Relaxed structures: Ga2Al2As3Sb

In Ga2Al2As3Sb, every As atom was replaced by N or P. Each began in the structure of Ga2Al2As3Sb, and the atoms and the lattice relaxed within its symmetry.

Ga2Al2As3Sb (C2), relaxed in r2SCAN (our DFT code):
{"group": "C2", "cell": {"a": 12.943, "b": 5.796, "c": 5.795, "beta": 116.55}, "sites": [["Al", "4c", 0.1302, 0.1124, 0.3933], ["As", "2b", 0, 0.8761, 0.5], ["As", "4c", 0.25, 0.3751, 0.751], ["Ga", "4c", 0.1286, 0.637, 0.867], ["Sb", "2a", 0, 0.3748, 0]]}

Ga2Al2As3Sb (C2), relaxed in SG4 (VASP):
{"group": "C2", "cell": {"a": 12.898, "b": 5.778, "c": 5.779, "beta": 116.58}, "sites": [["Al", "4c", 0.1306, 0.112, 0.3939], ["As", "2b", 0, 0.8758, 0.5], ["As", "4c", 0.25, 0.375, 0.752], ["Ga", "4c", 0.1286, 0.6374, 0.8666], ["Sb", "2a", 0, 0.3753, 0]]}

Ga2Al2As3Sb (C2), relaxed in LDA (CP2K):
{"group": "C2", "cell": {"a": 12.826, "b": 5.741, "c": 5.741, "beta": 116.55}, "sites": [["Al", "4c", 0.1301, 0.1128, 0.3926], ["As", "2b", 0, 0.8763, 0.5], ["As", "4c", 0.25, 0.375, 0.7511], ["Ga", "4c", 0.1284, 0.6367, 0.8672], ["Sb", "2a", 0, 0.3747, 0]]}

Ga2Al2N3Sb (C2), relaxed in PBEsol (our DFT code):
{"group": "C2", "cell": {"a": 10.359, "b": 4.981, "c": 4.967, "beta": 117.7}, "sites": [["Al", "4c", 0.1495, 0.0778, 0.4484], ["Ga", "4c", 0.1413, 0.6712, 0.8481], ["N", "2b", 0, 0.8931, 0.5], ["N", "4c", 0.2499, 0.871, 0.2603], ["Sb", "2a", 0, 0.3669, 0]]}

Ga2Al2N3Sb (C2), relaxed in HSE06 (our DFT code):
{"group": "C2", "cell": {"a": 10.396, "b": 4.967, "c": 4.958, "beta": 117.42}, "sites": [["Al", "4c", 0.1481, 0.0796, 0.4457], ["Ga", "4c", 0.1406, 0.67, 0.8488], ["N", "2b", 0, 0.8926, 0.5], ["N", "4c", 0.2499, 0.8712, 0.2613], ["Sb", "2a", 0, 0.3658, 0]]}

Ga2Al2P3Sb (C2), relaxed in SG4 (VASP):
{"group": "C2", "cell": {"a": 12.503, "b": 5.61, "c": 5.611, "beta": 116.63}, "sites": [["Al", "4c", 0.1333, 0.1058, 0.4028], ["Ga", "4c", 0.1308, 0.6437, 0.8626], ["P", "2b", 0, 0.8761, 0.5], ["P", "4c", 0.25, 0.375, 0.7527], ["Sb", "2a", 0, 0.375, 0]]}

Ga2Al2P3Sb (C2), relaxed in LDA (CP2K):
{"group": "C2", "cell": {"a": 12.45, "b": 5.58, "c": 5.58, "beta": 116.6}, "sites": [["Al", "4c", 0.1324, 0.1069, 0.4006], ["Ga", "4c", 0.1306, 0.6427, 0.8631], ["P", "2b", 0, 0.8765, 0.5], ["P", "4c", 0.25, 0.8748, 0.2482], ["Sb", "2a", 0, 0.3746, 0]]}

Ga2Al2P3Sb (C2), held on the lattice of Ga2Al2As3Sb, relaxed in r2SCAN (our DFT code):
{"group": "C2", "cell": {"a": 12.943, "b": 5.796, "c": 5.795, "beta": 116.55}, "sites": [["Al", "4c", 0.132, 0.1075, 0.4002], ["Ga", "4c", 0.1301, 0.6418, 0.864], ["P", "2b", 0, 0.8767, 0.5], ["P", "4c", 0.25, 0.8751, 0.2495], ["Sb", "2a", 0, 0.3744, 0]]}

Ga2Al2P3Sb (C2), held on the lattice of Ga2Al2As3Sb, relaxed in PBEsol (our DFT code):
{"group": "C2", "cell": {"a": 12.919, "b": 5.786, "c": 5.786, "beta": 116.58}, "sites": [["Al", "4c", 0.1322, 0.1072, 0.4007], ["Ga", "4c", 0.1302, 0.6422, 0.8637], ["P", "2b", 0, 0.8762, 0.5], ["P", "4c", 0.25, 0.8752, 0.2486], ["Sb", "2a", 0, 0.3748, 0]]}

Ga2Al2P3Sb (C2), held on the lattice of Ga2Al2As3Sb, relaxed in HSE06 (our DFT code):
{"group": "C2", "cell": {"a": 12.957, "b": 5.802, "c": 5.802, "beta": 116.55}, "sites": [["Al", "4c", 0.132, 0.1077, 0.3999], ["Ga", "4c", 0.1301, 0.6417, 0.8642], ["P", "2b", 0, 0.8772, 0.5], ["P", "4c", 0.25, 0.8751, 0.2501], ["Sb", "2a", 0, 0.3739, 0]]}
